Relaxed structures: CaAsSe3

The amount of Sr in CaAsSe3 was varied, by putting it in place of one Ca atom (next to 7 Se) in cells of 30 and 20 atoms. In each cell the atoms and the lattice relaxed.

Sr substituting for Ca (next to 7 Se) in CaAsSe3 (P1), 16.7% Sr, relaxed in HSE06:
30
Lattice="-6.912 5.9208 -0.0486 3.5985 3.5822 7.8672 7.4121 2.359 -7.8466" pbc="T T T"
Se 2.41 8.396 -5.798
Se 7.386 3.913 -5.359
Ca 2.789 6.3 -3.863
As 5.977 3.19 -3.46
Se -0.244 6.881 -3.164
Se 5.759 6.929 -3.048
Se 1.382 4.448 -1.727
Se 7.24 4.358 -1.664
Se 3.178 7.899 -1.367
Se -2.732 7.846 -1.336
As 2.151 2.621 -0.322
As 1.156 8.456 -0.322
As 7.275 8.559 -0.157
Ca -0.91 5.895 0.046
Ca 5.149 6.116 -0.031
Se 3.186 4.109 1.267
Se 2.181 9.93 1.281
Se -2.816 4.04 1.468
Se 1.43 5.764 1.842
Se 7.361 5.67 1.925
Se -0.701 7.51 2.587
Se 5.288 7.533 2.589
Sr 1.416 3.811 4.072
Ca 0.385 9.79 4.087
As 3.786 6.849 4.313
As -2.17 6.864 4.358
Se 4.412 4.58 4.801
Se -0.986 7.988 6.234
Se 1.837 5.591 6.577
Ca 3.635 3.601 7.762

Sr substituting for Ca (next to 7 Se) in CaAsSe3 (P1), 16.7% Sr, relaxed in PBEsol:
30
Lattice="-6.8078 5.6427 0.01 3.3864 3.3058 7.6395 7.3952 2.2802 -7.8579" pbc="T T T"
Se 7.227 3.773 -5.588
Ca 2.81 6.029 -3.838
As 5.903 3.15 -3.61
Se 5.718 6.551 -3.186
Se -0.125 6.564 -3.148
Se 1.485 4.313 -1.701
Se 7.196 4.27 -1.705
Se 3.237 7.696 -1.396
Se -2.552 7.51 -1.316
As 2.138 2.343 -0.352
As 1.102 7.961 -0.371
As 7.082 7.967 -0.431
Ca 3.878 10.873 -0.314
Ca 4.904 5.553 -0.241
Ca -0.944 5.317 -0.141
Se 3.112 3.805 1.337
Se 2.031 9.335 1.4
Se -2.86 3.811 1.542
Se 7 5.532 1.831
Se 1.225 5.551 1.807
Se -4.882 5.658 1.951
Se 4.982 7.204 2.232
Se -0.902 7.15 2.277
Sr 1.366 3.502 3.925
Ca 0.351 9.225 3.887
As -2.299 6.543 4.149
As 3.565 6.516 4.08
Se 4.303 4.278 4.602
Se -1.04 7.611 6.053
Se 1.814 5.313 6.435

Sr substituting for Ca (next to 7 Se) in CaAsSe3 (P1), 16.7% Sr, relaxed in r2SCAN:
30
Lattice="-6.9076 5.8926 -0.0846 3.6046 3.5271 7.8765 7.3742 2.3566 -7.8482" pbc="T T T"
Se 7.393 3.873 -5.373
Ca 2.774 6.254 -3.843
As 6 3.188 -3.477
Se -0.225 6.832 -3.19
Se 5.734 6.872 -3.112
Se 1.406 4.419 -1.708
Se 7.247 4.365 -1.642
Se -2.734 7.788 -1.367
Se 3.179 7.871 -1.356
As 2.166 2.582 -0.264
As 1.148 8.424 -0.306
As 7.216 8.467 -0.205
Ca -0.901 5.842 -0.073
Ca 5.084 5.996 -0.057
Se 3.174 4.075 1.327
Se 2.136 9.882 1.331
Se -2.843 4.037 1.419
Se 1.255 5.819 1.901
Se 7.211 5.738 1.978
Se -4.876 5.868 1.96
Se -0.768 7.47 2.489
Se 5.212 7.494 2.541
Sr 1.45 3.757 4.044
Ca 0.428 9.729 4.014
As -2.197 6.798 4.323
As 3.776 6.775 4.34
Se 4.44 4.517 4.787
Se -0.951 7.928 6.172
Se 1.858 5.505 6.605
Ca -3.262 9.375 7.718

Sr substituting for Ca (next to 7 Se) in CaAsSe3 (P1), 25% Sr, relaxed in HSE06:
20
Lattice="5.1683 5.7213 -0.083 2.5236 -3.412 -7.8056 -7.0921 5.7059 0.0017" pbc="T T T"
Ca 0.801 7.737 -7.772
Se -0.19 0.365 -6.572
Se -1.5 6.381 -6.36
Se -2.036 1.795 -5.827
Se 3.17 2.629 -5.739
Se 1.14 3.886 -5.381
Se -4.119 3.747 -5.242
Ca -3.204 6.244 -3.891
Sr 3.335 5.267 -3.795
As -0.547 9.029 -3.647
As -0.127 3.015 -3.363
Se -0.246 6.731 -3.13
Se 0.919 0.929 -3.031
Se -4.435 4.327 -1.694
Se 1.116 4.316 -1.623
Se -2.867 8.158 -1.453
Se -1.716 1.618 -1.318
As 1.409 8.084 -0.494
Ca -1.132 5.993 -0.27
As 2.206 2.643 -0.21

Sr substituting for Ca (next to 7 Se) in CaAsSe3 (P1), 25% Sr, relaxed in PBEsol (doubtful: it relaxed to a cell whose proportions differ from the given one's by over 8%):
20
Lattice="4.9865 5.6219 -0.0776 2.4655 -3.3853 -7.639 -6.8409 5.6063 0.0539" pbc="T T T"
Ca 0.841 7.535 -7.6
Se -0.085 0.176 -6.234
Se -1.41 6.258 -6.111
Se 3.174 2.484 -5.716
Se -1.922 1.771 -5.566
Se 1.103 3.885 -5.388
Se -3.872 3.719 -5.154
Ca -3.042 6.148 -3.708
Sr 3.25 5.018 -3.622
As -0.505 8.944 -3.533
As -0.265 2.961 -3.431
Se 0.931 0.937 -2.954
Se -0.142 6.648 -3.019
Se 0.967 4.3 -1.573
Se -4.192 4.341 -1.532
Se -2.717 8.121 -1.4
Se -1.629 1.544 -1.283
As 1.296 7.847 -0.372
As 2.056 2.596 -0.226
Ca -1.282 5.75 -0.234

Sr substituting for Ca (next to 7 Se) in CaAsSe3 (P1), 25% Sr, relaxed in r2SCAN:
20
Lattice="5.1241 5.7143 -0.0718 2.504 -3.425 -7.8053 -7.0552 5.7205 -0.001" pbc="T T T"
Ca 0.794 7.701 -7.807
Se -0.186 0.341 -6.519
Se -1.493 6.382 -6.341
Se -2.073 1.836 -5.814
Se 3.152 2.602 -5.751
Se 1.103 3.882 -5.407
Se -4.104 3.769 -5.291
Ca -3.185 6.26 -3.888
Sr 3.264 5.268 -3.787
As -0.542 9.027 -3.647
As -0.173 2.999 -3.355
Se -0.224 6.729 -3.14
Se 0.913 0.922 -3.039
Se -4.36 4.352 -1.692
Se 1.066 4.319 -1.6
Se -2.845 8.199 -1.455
Se -1.713 1.587 -1.292
As 1.379 8.081 -0.444
Ca -1.172 5.976 -0.261
As 2.187 2.643 -0.197
